LaTiSi (P4/nmm)

LaTiSi was built from LaZrSi (P4/nmm) by replacing Zr by Ti.

Method
Our DFT code relaxed the cell in r2SCAN, with our DFT code's soft PAW datasets, plane waves to 500 eV, Gaussian smearing of 0.1 eV. A copy was also relaxed with PBEsol (our DFT code).

Computing times, on virtual CPUs of a shared AMD EPYC server
Method | k-points | One run
r2SCAN (our DFT code) | 9×9×5 | 43 s on 1 CPU
PBEsol (our DFT code) | 9×9×5 | 30 s on 1 CPU
LAK (VASP) | 9×9×5 | not given
mBEEF (VASP) | 9×9×5 | not given
HSE06 (our DFT code) | 7×7×4 | 76 s on 2 CPUs
One run is the wall time to compute the 6-atom cell from scratch, at fixed geometry with those k-points, plus any analysis of its bands, orbitals and charges, which differs between methods.

The plasma energy is the unscreened one, from the bands' slopes on the Fermi surface, which was sampled on a fine grid of its own, and not on the k-mesh. It is not the plasmon's energy, which is shifted by transitions between bands. Among metals that have been measured, Drude fits to optical data mostly come within 10% of such values for simple and noble metals. They are up to about 40% lower for transition metals and their compounds, and lower still for strongly correlated ones. The mean over directions is a root mean square. The product ρλ of resistivity and mean free path follows from the Fermi surface alone, which was sampled on a fine grid of its own, and not on the k-mesh. It assumes one mean free path λ for all electrons, and gives neither ρ nor λ by itself. The smaller it is, the less resistivity a thin film's or wire's surfaces add. As a guide to real films it is rough: among metals that have been measured, fits to resistivity against thickness match it for some, and are larger for most, at times tenfold. The mean over directions is a harmonic one.

Structure
The crystal is tetragonal, P4/nmm (No. 129, origin choice 1), with a = 4.165 Å, c = 7.872 Å. Its sites are Si 2c (0, 1/2, 0.210); Ti 2a (0, 0, 0); La 2c (1/2, 0, 0.349).

Properties
Property | r2SCAN | PBEsol
Formation energy (eV/atom) | −0.616 | −0.601
Volume per atom (Å³) | 22.76 | 21.72
Drude plasma energy (mean over directions), in eV | 2.98 | 2.97
Resistivity times mean free path, ρλ (mean over directions), in 10⁻¹⁶ Ω m² | 14.4 | 13.3

It has no band gap in r2SCAN, and the states at the Fermi level are mainly Ti d and La d. It has none in HSE06 either. MS-B86bl in the program VASP has no result, as it failed a test of convergence.

Stability
At 0 K, PBEsol finds an imaginary vibration in a supercell of 108 atoms, which may only come from too few k-points.